Orthorhombic BePbPAs from first principles

This crystal was modelled from BeSnPAs (I212121) by replacing Sn by Pb.

Structure relaxed by r2SCAN in the program VASP. Also run on that structure: the hybrid HSE06 (VASP). Relaxed separately: PBEsol (VASP).

Computing times, on virtual CPUs of a shared Intel Xeon server
Method | k-points | One run
r2SCAN (VASP) | 9×9×9 | 3.5 min on 6 CPUs
PBEsol (VASP) | 9×9×9 | 4.1 min on 2 CPUs
SCAN (VASP) | 9×9×9 | 5.4 min on 2 CPUs
MGGAC (VASP) | 9×9×9 | 3.9 min on 4 CPUs
HSE06 (VASP) | 5×5×5 | 23 min on 16 CPUs
One run is the wall time to compute the 8-atom cell from scratch, at fixed geometry with those k-points, plus any analysis of its bands, orbitals and charges, which differs between methods.

Spin-orbit coupling is left out of the properties listed below, though the crystal holds Pb. The formation energy's elemental references include orthorhombic P. The thermal expansion is from quasi-harmonic theory to first order, for the perfect crystal. Against 74 measured crystals, r2SCAN's mean coefficient was typically 10% off, and one time in ten 30% or more. PBEsol's was no worse, at 9% and 21%. The phonons were computed in supercells, with k-meshes of their own and a smearing of 0.3 eV. r2SCAN finds a gap in BePbPAs, but PBEsol had decided which cells count as metals. The learned potential's expansion is only a rough guide: typically 10% off PBEsol's, and at times a third or more. A metal's electrons add a small part, which the learned potential leaves out.

The crystal is orthorhombic (I212121). Its primitive cell in fractional coordinates:
a, b, c = 6.897, 6.897, 6.897 Å; α, β, γ = 132.13°, 132.13°, 70.02°
Be 0.8835 0.1335 0.75
Be 0.6165 0.3665 0.25
P 0.75 0.4392 0.6892
P 0.25 0.0608 0.8108
As 0.9266 0.25 0.1766
As 0.5734 0.75 0.3234
Pb 0.3756 0.6256 0.75
Pb 0.1244 0.8744 0.25

Band gap (eV): r2SCAN gives 0.06, HSE06 gives 0.43, PBEsol gives 0.00
Formation energy (eV/atom): r2SCAN gives −0.104, PBEsol gives 0.000
Volume per atom (Å³): r2SCAN gives 22.11, PBEsol gives 21.71
Mean linear thermal expansion coefficient at 300 K (10⁻⁶/K): r2SCAN gives 6.17, PBEsol gives 5.32

At 0 K, r2SCAN finds no imaginary vibration at the zone centre.